Crystal record: YBa2NbO6 (P4/mmm)

This crystal was derived from ScPb2NbO6 (P4/mmm; itself made from PbTiO3 by substitution) by replacing Pb by Ba, then replacing Sc by Y.

PBEsol: plane-wave DFT (VASP), gave the structure
MACE-MPA-0: machine-learned potential, relaxed for itself
r2SCAN: meta-GGA DFT (our DFT code), relaxed for itself
PBE: plane-wave DFT (our DFT code), relaxed for itself

Computing times, on virtual CPUs of a shared Intel Xeon (Granite Rapids) server
Method | k-points | One run
PBEsol (VASP) | 7×7×4 | not given
r2SCAN (our DFT code) | 7×7×4 | 25 s on 1 CPU
MACE-MPA-0 | n/a | under 1 s on 1 CPU
One run is the wall time to compute the 10-atom cell from scratch, at fixed geometry with those k-points, plus any analysis of its bands, orbitals and charges, which differs between methods.

A machine-learned potential finds that this structure, once disturbed, distorts and gains at least 48 meV per atom.

The crystal is tetragonal (P4/mmm). Its primitive cell in fractional coordinates:
a, b, c = 4.229, 4.229, 8.43 Å; α, β, γ = 90°, 90°, 90°
O 0 0.5 0
O 0.5 0 0
O 0.5 0.5 0.7268
O 0 0.5 0.5
O 0.5 0 0.5
O 0.5 0.5 0.2732
Y 0.5 0.5 0
Nb 0.5 0.5 0.5
Ba 0 0 0.764
Ba 0 0 0.236

Y has 6 O at 2.11 to 2.30 Å; Nb has 6 O at 1.91 to 2.11 Å.

Band gap (eV): PBEsol gives 0.12, r2SCAN gives 0.52, PBE gives 0.27
Formation energy (eV/atom): PBEsol gives −3.086, MACE-MPA-0 gives −3.083, r2SCAN gives −3.265, PBE gives −2.976
Volume per atom (Å³): PBEsol gives 15.07, MACE-MPA-0 gives 15.88, r2SCAN gives 15.29, PBE gives 15.56
Bulk modulus (GPa): MACE-MPA-0 gives 122
Shear modulus (GPa): MACE-MPA-0 gives 65
Highest TO phonon at Γ (cm⁻¹): MACE-MPA-0 gives 752

The PBEsol gap is so narrow that the bands may be crossed or inverted.

At 0 K, PBEsol in our DFT code finds it unstable, with imaginary vibration at the zone centre (down to 287i cm⁻¹).